Relaxed structures: Sc2MnPt9

One point defect at a time was put into Sc2MnPt9: Mn-on-Pt antisite (site 1 of 4); Pt vacancy (site 4 of 4); H interstitial. The perfect cell has 24 atoms. Its lattice was held, and the atoms relaxed.

A neutral Mn-on-Pt antisite (site 1 of 4) in Sc2MnPt9 (P4/mmm), 24-atom cell, spin-polarized, relaxed in r2SCAN:
{"group": "I4/mmm", "cell": {"a": 5.593, "c": 23.766}, "sites": [["Mn", "2b", 0, 0, 0.5], ["Mn", "4c", 0, 0.5, 0], ["Pt", "2a", 0, 0, 0], ["Pt", "4e", 0, 0, 0.1663], ["Pt", "4e", 0, 0, 0.3351], ["Pt", "8f", 0.25, 0.25, 0.25], ["Pt", "16m", 0.2494, 0.2494, 0.4198], ["Sc", "8g", 0, 0.5, 0.1651]]}

A neutral Mn-on-Pt antisite (site 1 of 4) in Sc2MnPt9 (P4/mmm), 24-atom cell, spin-polarized, relaxed in PBEsol:
{"group": "I4/mmm", "cell": {"a": 5.549, "c": 23.58}, "sites": [["Mn", "2b", 0, 0, 0.5], ["Mn", "4c", 0, 0.5, 0], ["Pt", "2a", 0, 0, 0], ["Pt", "4e", 0, 0, 0.1655], ["Pt", "4e", 0, 0, 0.3354], ["Pt", "8f", 0.25, 0.25, 0.25], ["Pt", "16m", 0.2487, 0.2487, 0.4207], ["Sc", "8g", 0, 0.5, 0.1652]]}

A neutral Pt vacancy (site 4 of 4) in Sc2MnPt9 (P4/mmm), 24-atom cell, spin-polarized, relaxed in r2SCAN:
23
Lattice="3.9548 3.9548 0 3.9548 -3.9548 0 0 3.9548 -11.883" pbc="T T T"
Mn 3.955 0.068 -11.832
Mn 3.955 3.887 -11.832
Pt 2 5.932 -11.842
Pt 5.91 5.932 -11.842
Pt 1.977 3.955 -9.939
Pt 5.932 3.955 -9.939
Pt 3.955 5.932 -9.94
Sc 3.955 0.073 -8.01
Pt 1.936 1.977 -7.967
Pt 5.974 1.977 -7.967
Sc 3.955 3.882 -8.01
Pt 3.955 1.977 -5.979
Pt 1.977 3.955 -5.977
Pt 5.932 3.955 -5.977
Pt 3.955 -1.977 -5.913
Sc 3.955 -0.001 -3.929
Pt 1.98 1.977 -3.945
Pt 5.929 1.977 -3.945
Sc 3.955 3.956 -3.929
Pt 3.955 1.977 -1.968
Pt 3.955 -1.977 -1.903
Pt 1.977 0 -1.911
Pt 5.932 0 -1.911

A neutral Pt vacancy (site 4 of 4) in Sc2MnPt9 (P4/mmm), 24-atom cell, spin-polarized, relaxed in PBEsol:
23
Lattice="3.924 3.924 0 3.924 -3.924 0 0 3.924 -11.7902" pbc="T T T"
Mn 3.924 0.05 -11.748
Pt 1.966 1.962 -11.747
Pt 5.883 1.962 -11.747
Mn 3.924 3.874 -11.748
Pt 1.962 3.924 -9.876
Pt 5.886 3.924 -9.876
Pt 3.924 5.886 -9.879
Sc 3.924 0.078 -7.949
Pt 1.918 1.962 -7.911
Pt 5.93 1.962 -7.911
Sc 3.924 3.847 -7.949
Pt 3.924 -1.962 -5.873
Pt 3.924 1.962 -5.93
Pt 1.962 3.924 -5.928
Pt 5.886 3.924 -5.928
Sc 3.924 -0.001 -3.904
Pt 1.966 1.962 -3.905
Pt 5.882 1.962 -3.905
Sc 3.924 3.925 -3.904
Pt 3.924 -1.962 -1.879
Pt 1.962 0 -1.883
Pt 5.886 0 -1.883
Pt 3.924 1.962 -1.925

A neutral H interstitial in Sc2MnPt9 (P4/mmm), 24-atom cell, spin-polarized, relaxed in r2SCAN:
{"group": "I4/mmm", "cell": {"a": 5.593, "c": 23.766}, "sites": [["H", "2b", 0, 0, 0.5], ["Mn", "4d", 0, 0.5, 0.25], ["Pt", "4e", 0, 0, 0.0847], ["Pt", "4e", 0, 0, 0.25], ["Pt", "4e", 0, 0, 0.4142], ["Pt", "8h", 0.2471, 0.2471, 0], ["Pt", "16m", 0.2498, 0.2498, 0.1689], ["Sc", "8g", 0, 0.5, 0.0859]]}

A neutral H interstitial in Sc2MnPt9 (P4/mmm), 24-atom cell, spin-polarized, relaxed in PBEsol:
{"group": "I4/mmm", "cell": {"a": 5.549, "c": 23.58}, "sites": [["H", "2b", 0, 0, 0.5], ["Mn", "4d", 0, 0.5, 0.25], ["Pt", "4e", 0, 0, 0.085], ["Pt", "4e", 0, 0, 0.25], ["Pt", "4e", 0, 0, 0.4139], ["Pt", "8h", 0.2469, 0.2469, 0], ["Pt", "16m", 0.2497, 0.2497, 0.1693], ["Sc", "8g", 0, 0.5, 0.0856]]}
